Relaxed structures: Cd5ZnS2Se4

One point defect at a time was put into Cd5ZnS2Se4: Se vacancy (site 1 of 2); S-on-Cd antisite (next to 1 S and 3 Se). The perfect cell has 36 atoms. Its lattice was held, and the atoms relaxed.

A neutral Se vacancy (site 1 of 2) in Cd5ZnS2Se4 (P31m), 36-atom cell, relaxed in r2SCAN (VASP):
{"group": "R3m", "cell": {"a": 12.668, "c": 20.703}, "sites": [["Cd", "9b", 0.0846, 0.1692, 0.6721], ["Cd", "9b", 0.102, 0.551, 0.6715], ["Cd", "9b", 0.104, 0.552, 0.0001], ["Cd", "18c", 0.0016, 0.3293, 0.494], ["S", "18c", 0.0032, 0.3224, 0.7043], ["Se", "3a", 0, 0, 0.0465], ["Se", "3a", 0, 0, 0.3769], ["Se", "9b", 0.1033, 0.2066, 0.541], ["Se", "9b", 0.1063, 0.2125, 0.2039], ["Se", "9b", 0.1083, 0.2166, 0.8742], ["Zn", "3a", 0, 0, 0.1657], ["Zn", "3a", 0, 0, 0.495], ["Zn", "3a", 0, 0, 0.8663]]}

A neutral Se vacancy (site 1 of 2) in Cd5ZnS2Se4 (P31m), 36-atom cell, relaxed in PBEsol (VASP):
{"group": "R3m", "cell": {"a": 12.568, "c": 20.552}, "sites": [["Cd", "9b", 0.0845, 0.169, 0.672], ["Cd", "9b", 0.1017, 0.5509, 0.6715], ["Cd", "9b", 0.1036, 0.5518, 0.0003], ["Cd", "18c", 0.0016, 0.3292, 0.4938], ["S", "18c", 0.0034, 0.3222, 0.7043], ["Se", "3a", 0, 0, 0.0463], ["Se", "3a", 0, 0, 0.3765], ["Se", "9b", 0.1034, 0.2068, 0.5412], ["Se", "9b", 0.1065, 0.2131, 0.2041], ["Se", "9b", 0.109, 0.218, 0.8744], ["Zn", "3a", 0, 0, 0.1659], ["Zn", "3a", 0, 0, 0.4949], ["Zn", "3a", 0, 0, 0.8666]]}

A neutral S-on-Cd antisite (next to 1 S and 3 Se) in Cd5ZnS2Se4 (P31m), 36-atom cell, spin-polarized, relaxed in r2SCAN (VASP):
{"group": "R3", "cell": {"a": 12.668, "c": 20.703}, "sites": [["Cd", "3a", 0, 0, 0.5006], ["Cd", "3a", 0, 0, 0.8303], ["Cd", "9b", 0.0026, 0.3415, 0.8329], ["Cd", "9b", 0.0942, 0.5454, 0.6647], ["Cd", "9b", 0.1086, 0.2214, 0.6696], ["Cd", "9b", 0.1089, 0.2196, 0.3368], ["S", "3a", 0, 0, 0.0264], ["S", "3a", 0, 0, 0.1245], ["S", "3a", 0, 0, 0.3775], ["S", "3a", 0, 0, 0.7074], ["S", "9b", 0.001, 0.3334, 0.3757], ["Se", "9b", 0.0001, 0.6661, 0.3852], ["Se", "9b", 0.1011, 0.8794, 0.2095], ["Se", "9b", 0.1044, 0.5593, 0.2085], ["Se", "9b", 0.1047, 0.5601, 0.5383], ["Zn", "9b", 0.0004, 0.6621, 0.838]]}

A neutral S-on-Cd antisite (next to 1 S and 3 Se) in Cd5ZnS2Se4 (P31m), 36-atom cell, spin-polarized, relaxed in PBEsol (VASP):
{"group": "R3", "cell": {"a": 12.568, "c": 20.552}, "sites": [["Cd", "3a", 0, 0, 0.1636], ["Cd", "3a", 0, 0, 0.8337], ["Cd", "9b", 0.0022, 0.3415, 0.1661], ["Cd", "9b", 0.0963, 0.5462, 0.9981], ["Cd", "9b", 0.1083, 0.2214, 0.0032], ["Cd", "9b", 0.1087, 0.2196, 0.6701], ["S", "3a", 0, 0, 0.0408], ["S", "3a", 0, 0, 0.3599], ["S", "3a", 0, 0, 0.4597], ["S", "3a", 0, 0, 0.7108], ["S", "9b", 0.0002, 0.3344, 0.3758], ["Se", "9b", 0.0006, 0.6671, 0.0516], ["Se", "9b", 0.1002, 0.8815, 0.5425], ["Se", "9b", 0.1046, 0.5597, 0.8715], ["Se", "9b", 0.1047, 0.5595, 0.542], ["Zn", "9b", 0.0009, 0.6619, 0.1713]]}
